Relaxed structures: Sn

Hydrostatic pressure was applied to Sn. The atoms and the lattice relaxed at each pressure.

Sn (Fd-3m), at 0.5 GPa, relaxed in r2SCAN+rVV10 (VASP):
{"group": "Fd-3m", "origin": 2, "cell": {"a": 6.513}, "sites": [["Sn", "8a", 0.125, 0.125, 0.125]]}

Sn (Fd-3m), at 0.5 GPa, relaxed in PBE+D3(BJ) (CP2K):
{"group": "Fd-3m", "origin": 2, "cell": {"a": 6.567}, "sites": [["Sn", "8a", 0.125, 0.125, 0.125]]}

Sn (Fd-3m), at 1 GPa, relaxed in r2SCAN+rVV10 (VASP):
{"group": "Fd-3m", "origin": 2, "cell": {"a": 6.491}, "sites": [["Sn", "8a", 0.125, 0.125, 0.125]]}

Sn (Fd-3m), at 1 GPa, relaxed in PBE+D3(BJ) (CP2K):
{"group": "Fd-3m", "origin": 2, "cell": {"a": 6.54}, "sites": [["Sn", "8a", 0.125, 0.125, 0.125]]}

Sn (Fd-3m), at 1.5 GPa, relaxed in r2SCAN (our DFT code):
{"group": "Fd-3m", "origin": 2, "cell": {"a": 6.496}, "sites": [["Sn", "8a", 0.125, 0.125, 0.125]]}

Sn (Fd-3m), at 1.5 GPa, relaxed in PBEsol (our DFT code):
{"group": "Fd-3m", "origin": 2, "cell": {"a": 6.468}, "sites": [["Sn", "8a", 0.125, 0.125, 0.125]]}

Sn (Fd-3m), at 1.5 GPa, relaxed in PBE (VASP):
{"group": "Fd-3m", "origin": 2, "cell": {"a": 6.57}, "sites": [["Sn", "8a", 0.125, 0.125, 0.125]]}

Sn (Fd-3m), at 1.5 GPa, relaxed in PBE+D3(BJ) (CP2K):
{"group": "Fd-3m", "origin": 2, "cell": {"a": 6.514}, "sites": [["Sn", "8a", 0.125, 0.125, 0.125]]}

Sn (Fd-3m), at 2 GPa, relaxed in r2SCAN+rVV10 (VASP):
{"group": "Fd-3m", "origin": 2, "cell": {"a": 6.45}, "sites": [["Sn", "8a", 0.125, 0.125, 0.125]]}

Sn (Fd-3m), at 2 GPa, relaxed in PBE+D3(BJ) (CP2K):
{"group": "Fd-3m", "origin": 2, "cell": {"a": 6.49}, "sites": [["Sn", "8a", 0.125, 0.125, 0.125]]}
